Relaxed structures: NiCu2

Films of NiCu2 were cut with (110), (111) or (311) faces. Each has the bulk's composition, and bare surfaces. The in-plane lattice was held at the bulk's, and all atoms relaxed.

The (110) surface of NiCu2 (Fm-3m), 11.4 Å film, relaxed in PBEsol (GPAW):
18
Lattice="3.8209 0 0 0 5.4036 0 0 0 22.5292" pbc="T T F"
Ni 1.91 2.702 6.355
Cu 0 1.384 6.603
Cu 0 4.02 6.603
Cu 1.91 1.365 8.308
Cu 1.91 4.039 8.308
Ni 0 0 8.464
Ni 1.91 2.702 10.249
Cu 0 1.361 10.356
Cu 0 4.043 10.356
Cu 1.91 1.341 12.173
Cu 1.91 4.062 12.173
Ni 0 0 12.28
Ni 1.91 2.702 14.065
Cu 0 1.337 14.221
Cu 0 4.067 14.221
Cu 1.91 1.318 15.926
Cu 1.91 4.086 15.926
Ni 0 0 16.174

The (111) surface of NiCu2 (Fm-3m), 9.3 Å film, relaxed in PBEsol (GPAW):
9
Lattice="3.8209 0 0 -1.9105 3.309 0 0 0 20.7806" pbc="T T F"
Cu 0 0 6.746
Ni 1.91 1.103 7.198
Cu 0 2.206 8.043
Cu 1.91 1.103 9.572
Ni 0 2.206 10.39
Cu 0 0 11.209
Cu 0 2.206 12.738
Ni 0 0 13.582
Cu 1.91 1.103 14.034

The (311) surface of NiCu2 (Fm-3m), 11.4 Å film, relaxed in PBEsol (GPAW):
21
Lattice="6.618 0 0 -1.103 3.6583 0 0 0 23.5645" pbc="T T F"
Cu -0.073 1.973 6.619
Ni 2.184 2.654 6.836
Cu 4.434 3.332 7.315
Cu 3.298 0.995 8.042
Ni 5.462 1.647 8.584
Cu 1.103 2.328 8.859
Cu 5.512 3.657 9.763
Ni 2.195 0.662 10.111
Cu 4.369 1.317 10.604
Cu 2.183 2.653 11.372
Ni 4.412 3.326 11.782
Cu 1.126 0.34 12.192
Cu 5.558 1.676 12.961
Ni 1.114 2.331 13.453
Cu 3.313 2.994 13.802
Cu 2.206 0.665 14.706
Ni 4.465 1.346 14.98
Cu 0.011 1.999 15.523
Cu 4.39 3.319 16.25
Ni 1.125 0.339 16.728
Cu 3.382 1.02 16.946
